Relaxed structures: HfZrSbAs

In HfZrSbAs, one Zr atom in 8 was replaced by Ti, Nb or Ta. All runs used one cell of 32 atoms, in which the atoms and the lattice relaxed.

HfZrSbAs (P63mc), relaxed in HSE06:
{"group": "P6_3mc", "cell": {"a": 3.899, "c": 13.245}, "sites": [["As", "2a", 0, 0, 0.3943], ["Hf", "2b", "1/3", "2/3", 0.0002], ["Sb", "2b", "1/3", "2/3", 0.6416], ["Zr", "2b", "1/3", "2/3", 0.2853]]}

Ti substituting for Zr in HfZrSbAs (P63mc), 1 in 8, relaxed in r2SCAN:
{"group": "P3m1", "cell": {"a": 7.818, "c": 13.212}, "sites": [["As", "1b", "1/3", "2/3", 0.104], ["As", "1b", "1/3", "2/3", 0.6048], ["As", "3d", 0.3266, 0.1633, 0.6088], ["As", "3d", 0.3344, 0.1672, 0.1043], ["Hf", "1a", 0, 0, 0], ["Hf", "1c", "2/3", "1/3", 0.5032], ["Hf", "3d", 0.0012, 0.5006, 0.9977], ["Hf", "3d", 0.1659, 0.3317, 0.5006], ["Sb", "1a", 0, 0, 0.3589], ["Sb", "1c", "2/3", "1/3", 0.8579], ["Sb", "3d", 0.1631, 0.3261, 0.856], ["Sb", "3d", 0.5006, 0.0012, 0.36], ["Ti", "1a", 0, 0, 0.713], ["Zr", "1c", "2/3", "1/3", 0.215], ["Zr", "3d", 0.0008, 0.5004, 0.7151], ["Zr", "3d", 0.1669, 0.3339, 0.2149]]}

Ti substituting for Zr in HfZrSbAs (P63mc), 1 in 8, relaxed in PBEsol:
{"group": "P3m1", "cell": {"a": 7.72, "c": 13.153}, "sites": [["As", "1b", "1/3", "2/3", 0.1045], ["As", "1b", "1/3", "2/3", 0.6051], ["As", "3d", 0.3261, 0.1631, 0.6094], ["As", "3d", 0.3345, 0.1673, 0.1047], ["Hf", "1a", 0, 0, 0.0004], ["Hf", "1c", "2/3", "1/3", 0.5039], ["Hf", "3d", 0.0014, 0.5007, 0.9978], ["Hf", "3d", 0.1659, 0.3318, 0.5007], ["Sb", "1a", 0, 0, 0.3586], ["Sb", "1c", "2/3", "1/3", 0.8575], ["Sb", "3d", 0.1628, 0.3256, 0.8556], ["Sb", "3d", 0.5007, 0.0014, 0.3597], ["Ti", "1a", 0, 0, 0.7129], ["Zr", "1c", "2/3", "1/3", 0.2146], ["Zr", "3d", 0.001, 0.5005, 0.7148], ["Zr", "3d", 0.1669, 0.3338, 0.2146]]}

Ti substituting for Zr in HfZrSbAs (P63mc), 1 in 8, relaxed in HSE06:
{"group": "P3m1", "cell": {"a": 7.777, "c": 13.2}, "sites": [["As", "1b", "1/3", "2/3", 0.1045], ["As", "1b", "1/3", "2/3", 0.6053], ["As", "3d", 0.3263, 0.1631, 0.6097], ["As", "3d", 0.3345, 0.1672, 0.105], ["Hf", "1a", 0, 0, 0.0003], ["Hf", "1c", "2/3", "1/3", 0.5036], ["Hf", "3d", 0.0011, 0.5005, 0.9976], ["Hf", "3d", 0.1658, 0.3316, 0.5007], ["Sb", "1a", 0, 0, 0.3583], ["Sb", "1c", "2/3", "1/3", 0.8572], ["Sb", "3d", 0.1627, 0.3254, 0.8552], ["Sb", "3d", 0.5007, 0.0013, 0.3595], ["Ti", "1a", 0, 0, 0.7128], ["Zr", "1c", "2/3", "1/3", 0.2148], ["Zr", "3d", 0.0011, 0.5006, 0.7149], ["Zr", "3d", 0.167, 0.334, 0.2147]]}

Nb substituting for Zr in HfZrSbAs (P63mc), 1 in 8, relaxed in r2SCAN:
{"group": "P3m1", "cell": {"a": 7.834, "c": 13.171}, "sites": [["As", "1b", "1/3", "2/3", 0.1029], ["As", "1b", "1/3", "2/3", 0.6038], ["As", "3d", 0.3328, 0.1664, 0.6075], ["As", "3d", 0.3345, 0.1672, 0.1052], ["Hf", "1a", 0, 0, 0.0009], ["Hf", "1c", "2/3", "1/3", 0.5016], ["Hf", "3d", 0.1641, 0.3282, 0.502], ["Hf", "3d", 0.5003, 0.0006, 0.9983], ["Nb", "1a", 0, 0, 0.7088], ["Sb", "1a", 0, 0, 0.3583], ["Sb", "1c", "2/3", "1/3", 0.8572], ["Sb", "3d", 0.0007, 0.5004, 0.3603], ["Sb", "3d", 0.1632, 0.3264, 0.8567], ["Zr", "1c", "2/3", "1/3", 0.2159], ["Zr", "3d", 0.0024, 0.5012, 0.7152], ["Zr", "3d", 0.1677, 0.3355, 0.2146]]}

Nb substituting for Zr in HfZrSbAs (P63mc), 1 in 8, relaxed in PBEsol:
{"group": "P3m1", "cell": {"a": 7.739, "c": 13.108}, "sites": [["As", "1b", "1/3", "2/3", 0.1032], ["As", "1b", "1/3", "2/3", 0.6039], ["As", "3d", 0.3325, 0.1662, 0.6081], ["As", "3d", 0.3345, 0.1672, 0.1056], ["Hf", "1a", 0, 0, 0.0013], ["Hf", "1c", "2/3", "1/3", 0.5021], ["Hf", "3d", 0.1642, 0.3284, 0.5019], ["Hf", "3d", 0.5004, 0.0008, 0.9985], ["Nb", "1a", 0, 0, 0.7095], ["Sb", "1a", 0, 0, 0.3579], ["Sb", "1c", "2/3", "1/3", 0.8567], ["Sb", "3d", 0.0005, 0.5003, 0.36], ["Sb", "3d", 0.1632, 0.3263, 0.8564], ["Zr", "1c", "2/3", "1/3", 0.2155], ["Zr", "3d", 0.0029, 0.5014, 0.7149], ["Zr", "3d", 0.1677, 0.3355, 0.2142]]}

Nb substituting for Zr in HfZrSbAs (P63mc), 1 in 8, relaxed in HSE06:
{"group": "P3m1", "cell": {"a": 7.797, "c": 13.149}, "sites": [["As", "1b", "1/3", "2/3", 0.1034], ["As", "1b", "1/3", "2/3", 0.6043], ["As", "3d", 0.3331, 0.1665, 0.6083], ["As", "3d", 0.3347, 0.1673, 0.1059], ["Hf", "1a", 0, 0, 0.0012], ["Hf", "1c", "2/3", "1/3", 0.5018], ["Hf", "3d", 0.1638, 0.3277, 0.5022], ["Hf", "3d", 0.5003, 0.0006, 0.9982], ["Nb", "1a", 0, 0, 0.7083], ["Sb", "1a", 0, 0, 0.3576], ["Sb", "1c", "2/3", "1/3", 0.8564], ["Sb", "3d", 0.0009, 0.5004, 0.3599], ["Sb", "3d", 0.1628, 0.3256, 0.856], ["Zr", "1c", "2/3", "1/3", 0.216], ["Zr", "3d", 0.0028, 0.5014, 0.7151], ["Zr", "3d", 0.1679, 0.3357, 0.2143]]}

Ta substituting for Zr in HfZrSbAs (P63mc), 1 in 8, relaxed in r2SCAN:
{"group": "P3m1", "cell": {"a": 7.832, "c": 13.16}, "sites": [["As", "1b", "1/3", "2/3", 0.1023], ["As", "1b", "1/3", "2/3", 0.6036], ["As", "3d", 0.3309, 0.1655, 0.6083], ["As", "3d", 0.3343, 0.1671, 0.1052], ["Hf", "1a", 0, 0, 0.0011], ["Hf", "1c", "2/3", "1/3", 0.5028], ["Hf", "3d", 0.1643, 0.3285, 0.5019], ["Hf", "3d", 0.5007, 0.0014, 0.9981], ["Sb", "1a", 0, 0, 0.3582], ["Sb", "1c", "2/3", "1/3", 0.8568], ["Sb", "3d", 0.0001, 0.5001, 0.3605], ["Sb", "3d", 0.1629, 0.3257, 0.8562], ["Ta", "1a", 0, 0, 0.7095], ["Zr", "1c", "2/3", "1/3", 0.2156], ["Zr", "3d", 0.0028, 0.5014, 0.7151], ["Zr", "3d", 0.1678, 0.3356, 0.2145]]}

Ta substituting for Zr in HfZrSbAs (P63mc), 1 in 8, relaxed in PBEsol:
{"group": "P3m1", "cell": {"a": 7.738, "c": 13.096}, "sites": [["As", "1b", "1/3", "2/3", 0.103], ["As", "1b", "1/3", "2/3", 0.6038], ["As", "3d", 0.3311, 0.1655, 0.6085], ["As", "3d", 0.3344, 0.1672, 0.1056], ["Hf", "1a", 0, 0, 0.0014], ["Hf", "1c", "2/3", "1/3", 0.5029], ["Hf", "3d", 0.1645, 0.3289, 0.5018], ["Hf", "3d", 0.5006, 0.0012, 0.9984], ["Sb", "1a", 0, 0, 0.3579], ["Sb", "1c", "2/3", "1/3", 0.8566], ["Sb", "3d", 0, 0.5, 0.3601], ["Sb", "3d", 0.163, 0.3261, 0.8561], ["Ta", "1a", 0, 0, 0.7101], ["Zr", "1c", "2/3", "1/3", 0.2152], ["Zr", "3d", 0.003, 0.5015, 0.7147], ["Zr", "3d", 0.1677, 0.3355, 0.2142]]}

Ta substituting for Zr in HfZrSbAs (P63mc), 1 in 8, relaxed in HSE06:
{"group": "P3m1", "cell": {"a": 7.795, "c": 13.142}, "sites": [["As", "1b", "1/3", "2/3", 0.103], ["As", "1b", "1/3", "2/3", 0.6041], ["As", "3d", 0.3315, 0.1658, 0.6088], ["As", "3d", 0.3344, 0.1672, 0.1059], ["Hf", "1a", 0, 0, 0.0014], ["Hf", "1c", "2/3", "1/3", 0.5027], ["Hf", "3d", 0.1642, 0.3284, 0.502], ["Hf", "3d", 0.5006, 0.0013, 0.9983], ["Sb", "1a", 0, 0, 0.3576], ["Sb", "1c", "2/3", "1/3", 0.8562], ["Sb", "3d", 0.0003, 0.5001, 0.3599], ["Sb", "3d", 0.1628, 0.3255, 0.8557], ["Ta", "1a", 0, 0, 0.7092], ["Zr", "1c", "2/3", "1/3", 0.2156], ["Zr", "3d", 0.0029, 0.5015, 0.7149], ["Zr", "3d", 0.1679, 0.3357, 0.2142]]}
